Computed properties of Zn4GeS6 (Cc)

Zn4GeS6 was modelled from Cd4SiS6 (Cc) by replacing Cd by Zn, then replacing Si by Ge.

Method
PBEsol: plane-wave DFT (VASP), gave the structure
HSE06@PBE: hybrid DFT (GPAW), at the PBEsol geometry
MACE-MPA-0: machine-learned potential, relaxed for itself

Computing times, on virtual CPUs of a shared server
Method | k-points | One run
PBEsol (VASP) | 4×4×2 | not given
HSE06@PBE (GPAW) | 2×2×1 | 2.5 min on 4 CPUs
MACE-MPA-0 | n/a | under 1 s on 1 CPU
One run is the wall time to compute the 22-atom cell from scratch, at fixed geometry with those k-points, plus any analysis of its bands, orbitals and charges, which differs between methods.

The formation energy's elemental references include the S8 molecule.

Structure
data_Zn4GeS6
_symmetry_space_group_name_H-M 'Cc'
_symmetry_Int_Tables_number 9
_cell_length_a 11.64
_cell_length_b 6.787
_cell_length_c 11.631
_cell_angle_alpha 90
_cell_angle_beta 108.98
_cell_angle_gamma 90
loop_
_atom_site_label
_atom_site_fract_x
_atom_site_fract_y
_atom_site_fract_z
Ge1 0.246 0.2672 0.4365
S1 0.1785 0.5327 0.4958
S2 0.443 0.7412 0.0004
S3 0.3683 0.7208 0.3073
S4 0.1735 0.2412 0.24
S5 0.1879 0.0023 0.5083
S6 0.4944 0.2426 0.1843
Zn1 0.4778 0.1064 0.6912
Zn2 0.3226 0.4257 0.1926
Zn3 0.18 0.2188 0.8479
Zn4 0.4922 0.5996 0.4995

Stability
At 0 K, MACE-MPA-0 finds no imaginary vibration at the zone centre.

Properties
Property | PBEsol | HSE06@PBE | MACE-MPA-0
Band gap (eV) | 1.26 | 2.34 | n/a
Formation energy (eV/atom) | −0.597 | n/a | −0.595
Volume per atom (Å³) | 19.75 | n/a | 20.97
Bulk modulus (GPa) | n/a | n/a | 47

In PBEsol the gap is direct; the valence edge is mainly S p. Local-orbital PBE in the program CP2K has no result, as its relaxation didn't settle in 14 steps.